Relaxed structures: Si2GeO6

One point defect at a time was put into Si2GeO6: Ge vacancy; Si interstitial. The perfect cell has 36 atoms. Its lattice was held, and the atoms relaxed.

A neutral Ge vacancy in Si2GeO6 (C2), 36-atom cell, spin-polarized, relaxed in PBEsol (VASP):
{"group": "C2", "cell": {"a": 11.022, "b": 9.864, "c": 10.215, "beta": 121.99}, "sites": [["Ge", "2a", 0, 0.4289, 0], ["Ge", "4c", 0.2496, 0.6802, 0.5094], ["O", "4c", 0.0233, 0.5322, 0.1495], ["O", "4c", 0.0468, 0.041, 0.1346], ["O", "4c", 0.0798, 0.8878, 0.7383], ["O", "4c", 0.0847, 0.3801, 0.7176], ["O", "4c", 0.0911, 0.0895, 0.4034], ["O", "4c", 0.105, 0.5697, 0.4417], ["O", "4c", 0.1368, 0.8485, 0.0693], ["O", "4c", 0.149, 0.3263, 0.0616], ["O", "4c", 0.1614, 0.6345, 0.785], ["O", "4c", 0.1756, 0.1363, 0.8245], ["O", "4c", 0.2426, 0.7649, 0.3568], ["O", "4c", 0.2433, 0.7965, 0.6348], ["Si", "4c", 0.03, 0.5299, 0.7288], ["Si", "4c", 0.0361, 0.0364, 0.7668], ["Si", "4c", 0.2097, 0.786, 0.7731], ["Si", "4c", 0.2207, 0.2783, 0.7767]]}

A neutral Si interstitial in Si2GeO6 (C2), 36-atom cell, relaxed in PBEsol (VASP):
37
Lattice="-2.4953 4.2548 -5.5106 2.3852 -4.3175 -5.5106 -9.9702 -0.0009 0.0005" pbc="T T T"
O -2.072 0.504 -8.569
O -6.568 0.559 -8.245
O -8.466 -1.248 -7.984
O -3.962 -1.102 -7.833
Si -2.985 0.082 -7.273
Si -7.605 -0.121 -7.205
O -1.235 -2.832 -6.952
O -6.148 -3.248 -6.665
O -3.951 1.278 -6.701
O -8.584 0.997 -6.536
O -6.777 -0.769 -5.973
O -2.163 -0.617 -5.997
O -9.377 3.364 -5.967
O -4.904 3.723 -5.949
Ge -1.307 1.733 -5.754
Si -1.314 -1.958 -5.583
Si -3.972 2.474 -5.545
Si -6.231 -2.193 -5.441
O -2.5 3.074 -5.371
Si -8.489 2.101 -5.34
O 0.194 -1.639 -5.028
O -6.945 2.41 -5
O -4.728 -1.971 -4.919
O -2.1 -2.693 -4.357
O -7.21 -2.758 -4.27
O -4.474 1.812 -4.141
O -9.037 1.634 -3.854
Ge 1.167 -2.325 -3.726
Ge -3.632 -2.293 -3.631
Si -10.662 1.763 -3.457
Ge -6.088 1.979 -3.518
O -3.662 -0.823 -2.723
O -6.432 0.449 -2.749
O -8.611 -1.054 -2.557
O -1.343 0.51 -2.613
Si -7.589 -0.093 -1.751
Si -2.741 0.175 -1.849
